Relaxed structures: TiNb3Co8

In TiNb3Co8, every Nb atom was replaced by Mo or Ta. Each began in the structure of TiNb3Co8, and the atoms and the lattice relaxed within its symmetry.

TiMo3Co8 (P-4m2), held on the lattice of TiNb3Co8, spin-polarized, relaxed in PBEsol (VASP):
{"group": "P-4m2", "cell": {"a": 4.676, "c": 6.612}, "sites": [["Co", "4j", 0, 0.2494, 0.3755], ["Co", "4k", 0.2493, 0.5, 0.1259], ["Mo", "1a", 0, 0, 0], ["Mo", "2g", 0, 0.5, 0.7663], ["Ti", "1c", 0.5, 0.5, 0.5]]}
